Mn2FeCo3Ni6 (Pmm2)

The starting structure is that of MnNi3 (Pm-3m), with 1/3 of the Mn replaced by Fe and 1/3 of the Ni replaced by Co in one ordered arrangement.

We optimised the atoms and lattice with plane-wave PBE in our DFT code, keeping the symmetry. We then ran r2SCAN (our DFT code) on the result. For comparison we relaxed it with the machine-learned potential MACE-MPA-0.

Computing times, on virtual CPUs of a shared Intel Xeon (Granite Rapids) server
Method | k-points | One run
PBE (our DFT code) | 9×9×3 | 2.1 min on 8 CPUs
r2SCAN (our DFT code) | 9×9×3 | 3.9 min on 4 CPUs
MACE-MPA-0 | n/a | under 1 s on 1 CPU
One run is the wall time to compute the 12-atom cell from scratch, at fixed geometry with those k-points, plus any analysis of its bands, orbitals and charges, which differs between methods.

The formation energy's elemental references include antiferromagnetic fcc Mn. The spins were started parallel, and another order may lie lower. The k-mesh alone can make changes of about 3% in the density of states, so its trend here is hardly resolved.

Orthorhombic, Pmm2 (No. 25), with a = 3.547 Å, b = 3.549 Å, c = 10.707 Å
Mn 1a (0, 0, 0.3347), 1a (0, 0, 0.6656)
Fe 1a (0, 0, 0.9998)
Co 1d (1/2, 1/2, 0.0001), 1c (1/2, 0, 0.5022), 1d (1/2, 1/2, 0.6666)
Ni 1c (1/2, 0, 0.1642), 1b (0, 1/2, 0.1645), 1d (1/2, 1/2, 0.3329), 1b (0, 1/2, 0.4996), 1c (1/2, 0, 0.8349), 1b (0, 1/2, 0.8348)

Formation energy (eV/atom): PBE gives −0.048, MACE-MPA-0 gives −0.061
Spin moment per atom (μB): PBE gives 1.41, r2SCAN gives 1.64
Volume per atom (Å³): PBE gives 11.23, MACE-MPA-0 gives 11.35
Bulk modulus (GPa): MACE-MPA-0 gives 183

It has no band gap in PBE, and the states at the Fermi level are mainly Co d and Ni d. Local-orbital LDA in the program CP2K has no result, as it didn't converge within the allowed steps.

At 0 K, MACE-MPA-0 finds no imaginary vibration in a supercell of 48 atoms.